Relaxed structures: SrSO3

Superlattices of SrSO3 and SrSeO3 were built with (010) interfaces. Each has n planes of S and then n of Se, and n was varied. Each stands free: its atoms and lattice relaxed, so the two kinds of layer share one in-plane lattice. The two pure crystals are given unstrained, in the same structure.

Sr2SeSO6 (Pm), 1 + 1 superlattice, relaxed in PBEsol:
{"group": "Pm", "cell": {"a": 4.421, "b": 5.344, "c": 6.394, "beta": 106.75}, "sites": [["O", "1a", 0.2954, 0, 0.8829], ["O", "1b", 0.671, 0.5, 0.1129], ["O", "2c", 0.186, 0.256, 0.3337], ["O", "2c", 0.8253, 0.228, 0.6803], ["S", "1a", 0.9333, 0, 0.8327], ["Se", "1b", 0.0732, 0.5, 0.1557], ["Sr", "1a", 0.6596, 0, 0.2843], ["Sr", "1b", 0.3451, 0.5, 0.7035]]}
